Crystal record: Sc5Si4 (C2/m)

This crystal was built from Sc5Ge4 (C2/m) by replacing Ge by Si.

Method
The geometry is from r2SCAN (500 eV cutoff) under symmetry constraints. Values from the hybrid HSE06, PBEsol and the machine-learned potential SevenNet-0 follow a separate relaxation.

Computing times, on virtual CPUs of a shared Intel Xeon server
Method | k-points | One run
r2SCAN | 9×9×4 | 2 min on 1 CPU
PBEsol | 9×9×4 | 60 s on 1 CPU
r2SCAN+SOC | 9×9×4 | 4 min on 2 CPUs
HSE06 | 9×9×4 | 96 s on 6 CPUs
SevenNet-0 | n/a | under 1 s on 1 CPU
One run is the wall time to compute the 9-atom cell from scratch, at fixed geometry with those k-points, plus any analysis of its bands, orbitals and charges, which differs between methods.

HSE06 tends to make a metal's bands too wide and its moments too large, so a GGA is often nearer to measurement. The density of states is a broadened average over interpolated bands, and can be 20% or more from the value at the Fermi level itself.

Structure
data_Sc5Si4
_symmetry_space_group_name_H-M 'C2/m'
_symmetry_Int_Tables_number 12
_cell_length_a 9.9
_cell_length_b 4.057
_cell_length_c 9.093
_cell_angle_alpha 90
_cell_angle_beta 112.35
_cell_angle_gamma 90
loop_
_atom_site_label
_atom_site_fract_x
_atom_site_fract_y
_atom_site_fract_z
Sc1 0 0 0
Sc2 0.0977 0 0.3894
Sc3 0.7543 0 0.1708
Si1 0.3768 0 0.391
Si2 0.4524 0 0.1663

Properties
Property | Method and value
Formation energy (eV/atom) | r2SCAN gives −0.807, HSE06 gives −0.817, PBEsol gives −0.822, SevenNet-0 gives −0.787
Volume per atom (Å³) | r2SCAN gives 18.77, HSE06 gives 18.71, PBEsol gives 18.26, SevenNet-0 gives 19.03
Bulk modulus (GPa) | PBEsol gives 99, SevenNet-0 gives 101
Density of states at E_F (states/eV per atom) | r2SCAN gives 0.63, HSE06 gives 0.52, PBEsol gives 0.67
Shear modulus (GPa) | PBEsol gives 66, SevenNet-0 gives 36
Debye temperature from elasticity (K) | PBEsol gives 552, SevenNet-0 gives 415
Highest phonon at Γ (cm⁻¹) | PBEsol gives 401, SevenNet-0 gives 373

It has no band gap in r2SCAN, and the states at the Fermi level are mainly Sc d. It has none in HSE06 either.

Stability
At 0 K, PBEsol finds no imaginary vibration at the zone centre.